Computed properties of ZnSnBi2 (I-42d)

The starting structure is a calculated one from the Alexandria database (agm002193892).

Structure relaxed by r2SCAN in a DFT program. Relaxed separately: PBEsol and the machine-learned potential PET-OMat-S.

Computing times, on virtual CPUs of a shared AMD EPYC server
Method | k-points | One run
r2SCAN | 7×7×7 | 2.5 min on 1 CPU
PBEsol | 7×7×7 | 72 s on 1 CPU
r2SCAN+rVV10 | 7×7×7 | 68 s on 1 CPU
HSE06 | 7×7×7 | 73 s on 16 CPUs
PET-OMat-S | n/a | under 1 s on 1 CPU
One run is the wall time to compute the 8-atom cell from scratch, at fixed geometry with those k-points, plus any analysis of its bands, orbitals and charges, which differs between methods.

For the thermal conductivity, force constants were fitted to randomly displaced supercells, with k-meshes of their own, for the phonons' Boltzmann equation with three-phonon, four-phonon and isotope scattering. The crystal is perfect, ordered and at its 0 K volume, and conduction and scattering by electrons are left out. With r2SCAN or PBEsol, half of about 90 measured crystals came within a fifth and nine in ten within a factor of 2, not counting the softest and most anharmonic, for which no value is given. Where a gap was too narrow for Born charges, long-range dipole forces are left out, which in tests changed a value by up to about 10%. A learned potential lacks long-range dipole forces, and is typically 10 to 25% from DFT. The density of states is a broadened average over interpolated bands, and can be 20% or more from the value at the Fermi level itself.

{"space_group": "I-42d (No. 122)", "abc_angstrom": [6.504, 6.504, 13.124], "angles": [90, 90, 90], "sites": [["Zn", "4a", 0, 0, 0], ["Sn", "4b", 0, 0, 0.5], ["Bi", "8d", 0.25, 0.2774, 0.375]]}

Property | r2SCAN | PBEsol | PET-OMat-S
Formation energy (eV/atom) | 0.050 | 0.112 | 0.095
Volume per atom (Å³) | 34.70 | 34.12 | 36.35
Mean lattice thermal conductivity at 300 K (W/(m K)) | 6.24 | 3.70 | 4.21
Bulk modulus (GPa) | n/a | 40 | 35
Density of states at E_F (states/eV per atom) | 0.05 | 0.10 | n/a

It has no band gap in r2SCAN, and the states at the Fermi level are mainly Bi p. It has none in HSE06 either.

At 0 K, r2SCAN finds no imaginary vibration at the zone centre. In r2SCAN it is unstable against its elements.